Crystal record: Y2PdInSn4 (P4/mmm)

Y2PdInSn4 was built from Y2PdCdSn4 (P4/mmm; itself made from YAgSn2 by substitution) by replacing Cd by In.

How was it computed?
The geometry is from PBEsol (GPAW, 550 eV cutoff) under symmetry constraints. Values from the machine-learned potential PET-OMat-S follow a separate relaxation.

Computing times, on virtual CPUs of a shared server
Method | k-points | One run
PBEsol (GPAW) | 8×8×4 | 2.3 min on 4 CPUs
TPSS (VASP) | 8×8×4 | not given
PET-OMat-S | n/a | under 1 s on 1 CPU
One run is the wall time to compute the 8-atom cell from scratch, at fixed geometry with those k-points, plus any analysis of its bands, orbitals and charges, which differs between methods.

The density of states is a broadened average over interpolated bands, and can be 20% or more from the value at the Fermi level itself.

What does the calculation predict?
Property | PBEsol | PET-OMat-S
Formation energy (eV/atom) | −0.608 | −0.563
Volume per atom (Å³) | 22.79 | 24.11
Bulk modulus (GPa) | n/a | 65
Density of states at E_F (states/eV per atom) | 0.48 | n/a

It has no band gap in PBEsol.

What is known of its stability?
At 0 K, PET-OMat-S finds a vibration that is very soft or unstable.

Where are the atoms?
The crystal is tetragonal (P4/mmm). Its primitive cell in extended XYZ format, in Å:
8
Lattice="4.594 0 0 0 4.594 0 0 0 8.6393" pbc="T T T"
Y 0 0 0
Y 0 0 4.32
Pd 2.297 2.297 0
In 2.297 2.297 4.32
Sn 0 2.297 2.025
Sn 2.297 0 2.025
Sn 0 2.297 6.614
Sn 2.297 0 6.614